Hexagonal MgAl7 from first principles

This crystal was derived from Mg (P63/mmc) by replacing 87.5% of the Mg by Al in an ordered pattern.

The DFT code relaxed the cell in PBE, with the DFT code's soft PAW datasets, plane waves to 420 eV, Gaussian smearing of 0.1 eV. A copy was also relaxed with the machine-learned potential MACE-MPA-0.

Computing times, on virtual CPUs of a shared Intel Xeon (Granite Rapids) server
Method | k-points | One run
PBE | 8×7×7 | 27 s on 1 CPU
MACE-MPA-0 | n/a | under 1 s on 1 CPU
One run is the wall time to compute the 8-atom cell from scratch, at fixed geometry with those k-points, plus any analysis of its bands, orbitals and charges, which differs between methods.

The density of states is a broadened average over interpolated bands, and can be 20% or more from the value at the Fermi level itself. PBE: This metal's shear constants change too much with the k-mesh or smearing to give.

Property | PBE | MACE-MPA-0
Formation energy (eV/atom) | 0.028 | 0.027
Volume per atom (Å³) | 17.27 | 17.18
Bulk modulus (GPa) | 67 | 71
Density of states within 0.4 eV of E_F (states/eV per atom) | 0.40 | n/a

It has no band gap in PBE, and the states at the Fermi level are mainly Al p and Al s.

At 0 K, PBE finds no imaginary vibration at the zone centre. In PBE it is unstable against its elements.

Hexagonal, P-6m2 (No. 187), with a = 5.758 Å, c = 4.812 Å
Al 3k (0.0068, 0.5034, 1/2), 1b (0, 0, 1/2), 3j (0.1673, 0.3347, 0)
Mg 1e (2/3, 1/3, 0)